Relaxed structures from a DFT study of interstitial Ag in MgO (Fm-3m)

They can include metastable forms and reference structures, such as a clean host or a free molecule. Learned potentials proposed many of the starting structures, and made any amorphous part.

A periodic cell (AgMg39O39, net moment 1 μB), relaxed in HSE06:
79
Lattice="-6.306 4.204 6.306 -6.306 -6.306 4.204 6.306 4.204 6.306" pbc="T T T"
Mg -1.835 -0.258 1.846
O -2.079 -2.168 2.086
O 0.069 -0.03 2.076
Ag -3.157 1.049 3.157
Mg -4.21 -4.206 4.204
O -4.229 -2.167 4.236
Mg -2.092 -2.128 4.221
Mg 0.044 -0.008 4.217
O 0.07 2.131 4.224
Mg 2.113 2.09 4.21
O -1.893 -0.193 4.396
O -4.416 2.303 4.389
Mg -4.478 -0.265 4.461
Mg -1.832 2.361 4.456
Mg -6.264 -4.199 6.288
O -4.196 -4.211 6.322
O -6.258 -2.058 6.305
O -2.126 -2.132 6.348
Mg -2.095 0.004 6.336
O 0.032 0.022 6.341
O -6.357 2.098 6.35
Mg -4.216 2.121 6.325
O 2.124 2.056 6.275
Mg 2.091 4.182 6.28
Mg -4.189 -2.155 6.364
Mg -6.367 0.013 6.355
O -4.229 -0.014 6.368
O -2.079 2.135 6.362
Mg 0.065 2.1 6.373
O 1.895 4.004 8.217
Mg -6.247 -2.051 8.391
O -4.188 -2.106 8.423
Mg -2.099 -2.105 8.405
O -8.384 -2.038 8.418
Mg -8.422 -0.001 8.405
O -6.306 -0.001 8.405
Mg -4.19 -0.001 8.405
O -2.114 -0.001 8.405
Mg -0.002 -0.001 8.405
Mg -6.248 2.05 8.42
O -4.188 2.103 8.388
Mg -2.099 2.103 8.405
O -0.034 2.062 8.428
Mg 2.093 2.065 8.411
Mg -4.194 4.213 8.396
O -2.111 4.22 8.411
Mg -0.043 4.187 8.399
O -2.079 -2.137 10.448
O -4.228 0.011 10.443
Mg -4.189 2.15 10.447
O -10.488 -2.057 10.536
O -6.356 -2.101 10.461
O -8.425 0.016 10.51
Mg -6.365 -0.016 10.457
Mg -2.096 -0.008 10.473
O 0.031 -0.025 10.47
Mg -0.068 2.029 10.507
O -6.256 2.053 10.505
O -2.126 2.128 10.463
O -4.196 4.207 10.489
Mg -2.115 4.194 10.497
O -0.073 4.178 10.536
O -2.112 6.287 10.502
Mg -0.045 6.321 10.514
Mg -8.425 -2.043 10.558
O -1.897 0.185 12.415
Mg -4.473 0.257 12.352
Mg -8.42 0.007 12.619
O -6.377 0.022 12.58
Mg -2.092 2.124 12.589
Mg -6.373 2.171 12.609
O -4.229 2.162 12.575
Mg -4.209 4.203 12.607
O -2.119 4.186 12.607
Mg -2.118 6.245 12.56
O -6.342 2.14 14.688
Mg -4.214 2.137 14.706
O -4.194 4.202 14.712
Mg -6.242 2.1 16.744

A periodic cell (AgMg39O39, charge -1), relaxed in HSE06:
79
Lattice="-6.306 4.204 6.306 -6.306 -6.306 4.204 6.306 4.204 6.306" pbc="T T T"
Mg -1.834 -0.255 1.849
O -2.078 -2.181 2.085
O 0.087 -0.037 2.071
Ag -3.159 1.049 3.16
Mg -4.206 -4.208 4.204
O -4.238 -2.181 4.243
Mg -2.096 -2.132 4.219
Mg 0.046 -0.004 4.216
O 0.087 2.137 4.229
Mg 2.119 2.089 4.209
O -1.841 -0.245 4.446
O -4.467 2.359 4.439
Mg -4.478 -0.263 4.454
Mg -1.831 2.357 4.453
Mg -6.264 -4.204 6.288
O -4.201 -4.208 6.327
O -6.243 -2.043 6.312
Mg -2.096 0.008 6.337
O 2.133 2.041 6.257
Mg -4.211 2.119 6.326
Mg 2.095 4.184 6.279
Mg -4.188 -2.149 6.363
O -2.134 -2.15 6.362
Mg -6.361 0.015 6.353
O -4.231 -0.017 6.378
O 0.051 0.03 6.357
O -6.371 2.091 6.364
O -2.071 2.142 6.376
Mg 0.071 2.108 6.378
O 1.846 3.952 8.168
Mg -6.252 -2.053 8.389
O -4.19 -2.108 8.424
Mg -2.103 -2.105 8.403
O -8.382 -2.025 8.42
Mg -8.42 -0.002 8.405
O -6.306 -0.001 8.405
Mg -4.193 -0.001 8.405
O -2.122 -0.001 8.404
Mg -0.003 -0.001 8.405
O -0.054 2.046 8.436
Mg -6.254 2.052 8.421
O -4.19 2.105 8.386
Mg -2.103 2.103 8.407
Mg 2.093 2.061 8.414
Mg -4.187 4.214 8.397
O -2.107 4.225 8.408
Mg -0.043 4.187 8.403
O -6.371 -2.094 10.447
O -2.073 -2.144 10.435
O -4.229 0.012 10.433
Mg -4.188 2.144 10.449
O -2.134 2.145 10.448
O -8.422 0.017 10.512
Mg -6.358 -0.018 10.459
Mg -2.096 -0.012 10.471
O 0.049 -0.032 10.454
O -6.24 2.038 10.498
Mg -0.075 2.023 10.514
O -4.199 4.205 10.484
Mg -2.12 4.195 10.496
O -0.089 4.173 10.543
O -2.108 6.282 10.505
Mg -0.047 6.321 10.509
O -10.48 -2.042 10.554
Mg -8.426 -2.045 10.552
O -1.849 0.234 12.365
Mg -4.475 0.256 12.359
Mg -8.427 0.006 12.621
O -6.395 0.026 12.574
Mg -2.096 2.126 12.591
Mg -6.379 2.177 12.601
O -4.236 2.177 12.568
Mg -4.205 4.205 12.607
O -2.117 4.184 12.605
Mg -2.118 6.247 12.566
Mg -4.214 2.143 14.702
O -6.362 2.158 14.68
O -4.187 4.203 14.712
Mg -6.237 2.092 16.739

A periodic cell (AgMg39O39, charge +3), relaxed in DD-RSH-CAM:
79
Lattice="-6.306 4.204 6.306 -6.306 -6.306 4.204 6.306 4.204 6.306" pbc="T T T"
Mg -2.02 -0.127 2.048
O -2.099 -2.133 2.088
O 0.029 -0.007 2.082
Mg -4.755 -0.531 4.018
Mg -4.208 -4.253 4.186
O -4.243 -2.28 4.191
Mg -2.064 -2.215 4.196
O -1.825 -0.26 4.189
Mg 0.132 -0.032 4.188
Ag -3.153 1.049 4.187
O 0.198 2.132 4.186
Mg 2.166 2.106 4.198
Mg -1.552 2.631 4.357
O -4.05 0.163 5.803
O -2.038 2.157 6.21
Mg -6.186 -4.259 6.32
O -4.171 -4.23 6.288
Mg -4.154 -2.208 6.256
O -6.307 -2.103 6.29
O -2.104 -2.111 6.285
Mg -1.976 -0.064 6.326
O 0.037 0.012 6.299
Mg -6.429 0.052 6.261
O -6.337 2.106 6.294
O 2.122 2.116 6.306
Mg -4.288 2.226 6.329
Mg 2.108 4.191 6.324
O 4.177 4.22 6.331
Mg 0.095 2.093 6.351
O -8.566 -4.37 6.778
O -4.148 -2.009 8.331
O -6.213 0.047 8.328
O -2.126 0.024 8.347
Mg -0.097 4.21 8.331
Mg -2.109 -2.099 8.373
O -8.372 -1.927 8.389
Mg -6.118 -1.926 8.357
Mg -8.406 0.046 8.394
Mg -0.001 -0.007 8.39
Mg 2.115 2.012 8.356
Mg -6.284 2.098 8.4
O -4.179 2.082 8.352
Mg -2.11 2.112 8.358
O -0.019 2.095 8.432
Mg -4.188 4.2 8.392
O -2.124 4.187 8.376
Mg -4.168 0.05 8.497
O 2.035 4.146 8.471
Mg -2.14 -0.053 10.389
O -10.514 -2.074 10.492
O -6.289 -2.098 10.454
Mg -0.024 -2.101 10.486
Mg -8.423 -2.015 10.53
O -8.386 -0.005 10.492
Mg -6.307 0.004 10.496
O -4.182 -0.027 10.539
Mg -0.19 1.923 10.53
O -6.253 2.057 10.492
Mg -4.199 2.096 10.514
O -4.175 4.182 10.489
Mg -2.168 4.197 10.485
O -0.199 4.17 10.497
O -2.132 6.325 10.499
Mg -0.133 6.336 10.494
O 1.824 6.563 10.493
O -0.095 -0.05 10.558
O -2.16 2.006 10.555
Mg -8.41 -0.004 12.598
O -6.346 -0.015 12.587
Mg -4.333 0.061 12.56
Mg -6.307 2.101 12.596
O -4.203 2.108 12.601
Mg -2.154 2.205 12.63
Mg -4.205 4.205 12.594
O -2.138 4.226 12.598
Mg -2.12 6.306 12.597
O -6.362 2.144 14.7
Mg -4.245 2.212 14.69
O -4.228 4.206 14.7

A periodic cell (AgMg39O39, charge +2, net moment 1 μB), relaxed in DD-RSH-CAM:
79
Lattice="-6.306 4.204 6.306 -6.306 -6.306 4.204 6.306 4.204 6.306" pbc="T T T"
O -2.095 -2.131 2.087
Mg -2.001 -0.103 2.059
O 0.039 -0.011 2.074
Mg -4.214 -4.248 4.19
O -4.246 -2.273 4.19
Mg -2.055 -2.213 4.194
Mg -4.734 -0.511 4.188
O -1.793 -0.288 4.185
Mg 0.132 -0.041 4.19
Ag -3.154 1.052 4.158
O 0.189 2.139 4.189
Mg 2.159 2.109 4.192
Mg -1.576 2.608 4.228
O -4.202 0.013 6.091
O -2.078 2.119 6.135
Mg -6.231 -4.241 6.285
O -4.18 -4.221 6.289
Mg -4.169 -2.172 6.294
O -6.305 -2.102 6.289
O -2.102 -2.123 6.292
Mg -2.007 -0.074 6.307
Mg -6.389 0.035 6.3
O 0.035 0.014 6.3
O -6.346 2.109 6.301
Mg 0.085 2.094 6.325
O 2.124 2.123 6.322
Mg -4.296 2.193 6.305
Mg 2.115 4.201 6.304
O 4.177 4.21 6.333
O -8.407 -4.216 6.494
O -4.178 2.093 8.347
Mg -2.108 -2.087 8.389
O -4.152 -2.042 8.371
O -8.367 -1.934 8.391
Mg -6.128 -1.937 8.379
Mg -8.404 0.041 8.391
O -6.241 0.038 8.365
Mg -4.164 0.041 8.39
O -2.12 0.027 8.354
Mg -0.017 -0.003 8.389
Mg 2.116 2.035 8.386
Mg -6.28 2.094 8.404
Mg -2.117 2.102 8.376
O -0.023 2.1 8.409
Mg -4.193 4.205 8.381
O -2.125 4.181 8.362
Mg -0.081 4.208 8.366
O 2.073 4.182 8.556
O -10.517 -2.076 10.492
O -6.285 -2.105 10.478
Mg -0.022 -2.099 10.48
Mg -8.424 -2.033 10.508
O -8.391 -0.009 10.492
Mg -6.294 0 10.495
O -4.189 -0.031 10.531
Mg -2.144 -0.044 10.49
O -0.068 -0.041 10.521
Mg -0.181 1.933 10.504
O -6.236 2.043 10.492
O -2.157 2.038 10.516
Mg -4.2 2.086 10.494
O -4.174 4.189 10.489
Mg -2.162 4.192 10.49
O -0.191 4.165 10.494
O -2.134 6.318 10.499
Mg -0.133 6.344 10.492
O 1.792 6.591 10.493
Mg -8.414 -0.003 12.592
O -6.345 -0.015 12.585
Mg -4.312 0.082 12.568
Mg -6.31 2.103 12.596
O -4.207 2.122 12.593
Mg -2.137 2.162 12.597
Mg -4.199 4.205 12.601
O -2.128 4.216 12.599
Mg -2.116 6.301 12.605
O -6.378 2.158 14.699
Mg -4.253 2.209 14.691
O -4.224 4.21 14.7

A periodic cell (AgMg39O39, charge +1), relaxed in DD-RSH-CAM:
79
Lattice="-6.306 4.204 6.306 -6.306 -6.306 4.204 6.306 4.204 6.306" pbc="T T T"
Mg -1.95 -0.175 1.91
O -2.103 -2.145 2.073
O 0.022 -0.022 2.064
Ag -3.106 1.121 3.544
Mg -4.23 -4.223 4.188
O -4.243 -2.198 4.202
Mg -2.075 -2.186 4.2
Mg 0.073 -0.042 4.194
O 0.109 2.123 4.196
Mg 2.122 2.087 4.191
O -1.847 -0.275 4.287
Mg -4.574 -0.357 4.387
Mg -1.676 2.51 4.505
Mg -6.29 -4.222 6.268
O -4.208 -4.222 6.295
Mg -4.189 -2.176 6.332
O -6.296 -2.093 6.284
O -2.122 -2.14 6.311
Mg -6.389 0.015 6.329
O -4.237 -0.023 6.279
Mg -2.086 -0.03 6.278
O 0.028 0.009 6.31
O -6.366 2.093 6.316
Mg -4.252 2.126 6.277
O -2.082 2.125 6.319
O 2.115 2.084 6.295
Mg 2.097 4.184 6.276
Mg 0.09 2.074 6.378
O 2.017 4.131 8.34
O -4.188 -2.094 8.39
Mg -2.116 -2.093 8.386
O -8.388 -2.008 8.397
Mg -6.195 -1.999 8.364
Mg -8.43 0.008 8.386
O -6.301 0.007 8.381
Mg -4.188 0.017 8.37
O -2.123 0.008 8.368
Mg -0.022 -0.009 8.386
Mg -6.279 2.072 8.395
O -4.204 2.1 8.361
Mg -2.118 2.099 8.378
O -0.013 2.087 8.41
Mg 2.102 2.066 8.396
Mg -4.214 4.202 8.381
O -2.119 4.206 8.393
Mg -0.042 4.19 8.382
Mg -4.202 2.109 10.449
O -10.511 -2.072 10.509
O -6.333 -2.123 10.46
O -2.111 -2.129 10.466
O -8.419 -0.003 10.495
Mg -6.338 -0.012 10.454
O -4.224 -0.018 10.453
Mg -2.119 -0.023 10.455
O -0.014 -0.027 10.473
O -6.252 2.036 10.488
Mg -0.111 1.995 10.485
O -2.137 2.087 10.465
O -4.199 4.189 10.483
Mg -2.139 4.181 10.482
O -0.11 4.165 10.505
O -2.132 6.292 10.491
Mg -0.107 6.332 10.494
Mg -8.443 -2.021 10.57
O 1.796 6.556 10.605
Mg -4.396 0.141 12.403
O -2.019 0.066 12.467
Mg -8.426 -0.004 12.606
O -6.356 -0.012 12.566
Mg -6.348 2.127 12.594
O -4.22 2.111 12.572
Mg -2.117 2.103 12.575
Mg -4.205 4.187 12.594
O -2.131 4.186 12.591
Mg -2.126 6.265 12.568
O -6.377 2.15 14.683
Mg -4.251 2.165 14.692
O -4.215 4.202 14.695
Mg -6.292 2.094 16.753

A periodic cell (AgMg39O39, net moment 1 μB), relaxed in DD-RSH-CAM:
79
Lattice="-6.306 4.204 6.306 -6.306 -6.306 4.204 6.306 4.204 6.306" pbc="T T T"
Mg -1.826 -0.266 1.838
O -2.079 -2.168 2.083
O 0.071 -0.032 2.075
Ag -3.158 1.049 3.156
Mg -4.206 -4.204 4.204
O -4.233 -2.166 4.236
Mg -2.09 -2.128 4.224
Mg 0.037 -0.012 4.22
O 0.072 2.132 4.226
Mg 2.115 2.085 4.209
O -1.887 -0.203 4.406
O -4.421 2.313 4.4
Mg -4.487 -0.271 4.468
Mg -1.823 2.369 4.464
Mg -6.271 -4.196 6.284
O -4.204 -4.207 6.322
O -6.257 -2.057 6.308
Mg -2.091 -0.002 6.335
O 0.038 0.017 6.345
O -6.358 2.095 6.35
Mg -4.218 2.123 6.325
O 2.122 2.051 6.269
Mg 2.089 4.18 6.28
Mg -4.189 -2.157 6.367
O -2.124 -2.138 6.352
Mg -6.365 0.01 6.357
O -4.229 -0.018 6.367
O -2.076 2.135 6.362
Mg 0.067 2.097 6.372
O 1.889 3.994 8.206
O -4.193 -2.108 8.423
Mg -2.102 -2.105 8.407
O -8.384 -2.038 8.421
Mg -6.248 -2.049 8.395
Mg -8.425 -0.001 8.406
O -6.307 -0.002 8.405
Mg -4.188 -0.001 8.405
O -2.115 -0.001 8.405
Mg -0.002 -0.002 8.405
Mg -6.249 2.047 8.416
O -4.193 2.106 8.387
Mg -2.103 2.102 8.403
O -0.04 2.058 8.424
Mg 2.089 2.065 8.404
Mg -4.191 4.218 8.398
O -2.104 4.221 8.407
Mg -0.036 4.183 8.396
O -2.077 -2.138 10.448
O -4.228 0.014 10.444
Mg -4.189 2.152 10.444
O -10.49 -2.053 10.542
O -6.357 -2.098 10.461
O -8.42 0.016 10.512
Mg -6.364 -0.012 10.454
Mg -2.092 -0.001 10.474
O 0.037 -0.02 10.466
Mg -0.07 2.03 10.504
O -6.255 2.053 10.502
O -2.125 2.134 10.459
O -4.204 4.204 10.489
Mg -2.117 4.195 10.492
O -0.074 4.177 10.539
O -2.104 6.286 10.506
Mg -0.038 6.325 10.517
Mg -8.424 -2.041 10.559
Mg -4.482 0.264 12.344
O -1.891 0.196 12.405
Mg -8.422 0.006 12.625
O -6.379 0.023 12.578
Mg -2.09 2.124 12.587
Mg -6.375 2.17 12.612
O -4.231 2.162 12.575
Mg -4.205 4.201 12.607
O -2.114 4.185 12.604
Mg -2.118 6.242 12.558
O -6.347 2.144 14.693
Mg -4.217 2.137 14.712
O -4.194 4.203 14.711
Mg -6.24 2.104 16.745

A periodic cell (AgMg39O39, charge -1), relaxed in DD-RSH-CAM:
79
Lattice="-6.306 4.204 6.306 -6.306 -6.306 4.204 6.306 4.204 6.306" pbc="T T T"
Mg -1.827 -0.264 1.843
O -2.076 -2.181 2.082
O 0.084 -0.04 2.069
Ag -3.159 1.049 3.16
Mg -4.205 -4.203 4.205
O -4.241 -2.178 4.246
Mg -2.091 -2.131 4.224
Mg 0.043 -0.009 4.221
O 0.084 2.14 4.231
Mg 2.116 2.085 4.209
Mg -4.485 -0.269 4.462
O -1.828 -0.258 4.46
O -4.48 2.374 4.452
Mg -1.825 2.366 4.459
O 2.133 2.031 6.25
Mg -6.267 -4.198 6.283
O -4.204 -4.206 6.329
O -6.237 -2.038 6.314
Mg -2.092 0.003 6.336
Mg -4.215 2.125 6.324
Mg 2.09 4.179 6.28
Mg -4.187 -2.152 6.369
O -2.134 -2.157 6.371
Mg -6.363 0.014 6.357
O -4.233 -0.02 6.378
O 0.057 0.026 6.363
O -6.376 2.088 6.369
O -2.067 2.146 6.372
Mg 0.075 2.105 6.379
O 1.835 3.937 8.155
O -4.192 -2.109 8.428
Mg -2.103 -2.105 8.408
O -8.38 -2.026 8.423
Mg -6.25 -2.048 8.391
Mg -8.421 -0.002 8.406
O -6.306 -0.001 8.405
Mg -4.191 -0.001 8.405
O -2.124 -0.001 8.405
Mg -0.003 -0.001 8.405
Mg -6.252 2.047 8.419
O -0.06 2.039 8.433
O -4.192 2.107 8.382
Mg -2.104 2.103 8.401
Mg 2.088 2.061 8.409
Mg -4.189 4.218 8.397
O -2.104 4.228 8.406
Mg -0.04 4.181 8.398
O -6.376 -2.092 10.442
O -2.071 -2.148 10.438
O -4.231 0.015 10.433
O 0.056 -0.028 10.448
Mg -4.188 2.147 10.443
O -2.134 2.152 10.439
O -8.42 0.02 10.514
Mg -6.36 -0.016 10.455
Mg -2.091 -0.006 10.472
O -6.235 2.033 10.495
Mg -0.078 2.022 10.511
O -4.201 4.203 10.481
Mg -2.117 4.194 10.492
O -0.086 4.17 10.546
O -2.106 6.279 10.507
Mg -0.044 6.327 10.514
O -10.481 -2.032 10.562
Mg -8.426 -2.039 10.554
O -1.838 0.247 12.351
Mg -4.482 0.263 12.351
Mg -8.424 0.006 12.625
O -6.392 0.029 12.571
Mg -2.091 2.125 12.586
Mg -6.382 2.178 12.604
O -4.238 2.174 12.565
Mg -4.205 4.2 12.606
O -2.116 4.18 12.604
Mg -2.118 6.241 12.564
Mg -4.218 2.143 14.708
O -6.369 2.165 14.684
O -4.185 4.203 14.712
Mg -6.234 2.096 16.737

A periodic cell (AgMg39O39, charge +3), relaxed in r2SCAN:
79
Lattice="-6.306 4.204 6.306 -6.306 -6.306 4.204 6.306 4.204 6.306" pbc="T T T"
Mg -2.013 -0.112 2.042
O -2.101 -2.126 2.088
O 0.032 -0.008 2.081
Mg -4.743 -0.52 4.063
Mg -4.211 -4.257 4.192
O -4.233 -2.278 4.19
Mg -2.077 -2.229 4.197
O -1.803 -0.282 4.19
Mg 0.144 -0.021 4.192
Ag -3.155 1.048 4.188
O 0.197 2.126 4.19
Mg 2.169 2.11 4.194
Mg -1.564 2.619 4.313
O -4.114 0.098 5.933
O -2.069 2.125 6.185
Mg -6.212 -4.251 6.306
O -4.178 -4.226 6.289
Mg -4.16 -2.186 6.271
O -6.307 -2.104 6.29
O -2.101 -2.117 6.291
Mg -1.985 -0.076 6.333
Mg -6.403 0.044 6.274
O 0.037 0.015 6.303
O -6.34 2.107 6.295
Mg 0.093 2.089 6.343
O 2.124 2.125 6.311
Mg -4.296 2.211 6.334
Mg 2.112 4.197 6.307
O -8.502 -4.305 6.649
O -4.153 -2.022 8.346
O -6.228 0.046 8.344
Mg -0.095 4.215 8.34
Mg -2.108 -2.1 8.384
O -8.382 -1.929 8.39
Mg -6.131 -1.935 8.365
O -2.112 0.021 8.36
Mg 0.002 -0.001 8.396
Mg -8.403 0.05 8.388
Mg 2.122 2.023 8.363
Mg -6.291 2.103 8.402
O -4.183 2.087 8.361
Mg -2.113 2.106 8.374
O -0.013 2.109 8.427
Mg -4.191 4.204 8.392
O -2.126 4.179 8.371
Mg -4.165 0.045 8.454
O 2.067 4.178 8.497
Mg -2.142 -0.048 10.432
O -10.512 -2.081 10.492
O -6.294 -2.111 10.459
O -2.124 -2.09 10.525
Mg -0.016 -2.106 10.484
Mg -8.429 -2.026 10.523
O -8.389 -0.015 10.49
Mg -6.31 -0.001 10.491
O -4.196 -0.024 10.527
O -0.08 -0.049 10.542
Mg -0.178 1.932 10.521
O -2.156 2.019 10.54
O -6.262 2.066 10.493
Mg -4.2 2.097 10.502
O -4.173 4.186 10.49
Mg -2.171 4.194 10.489
O -0.198 4.177 10.493
O -2.134 6.321 10.498
Mg -0.145 6.324 10.49
O 1.802 6.585 10.493
Mg -8.416 -0.006 12.597
O -6.346 -0.018 12.583
Mg -4.324 0.073 12.553
Mg -6.306 2.101 12.596
O -4.206 2.114 12.596
Mg -2.147 2.182 12.615
Mg -4.199 4.207 12.595
O -2.131 4.223 12.598
Mg -2.117 6.303 12.596
O -6.353 2.135 14.699
Mg -4.232 2.226 14.69
O -4.225 4.217 14.702
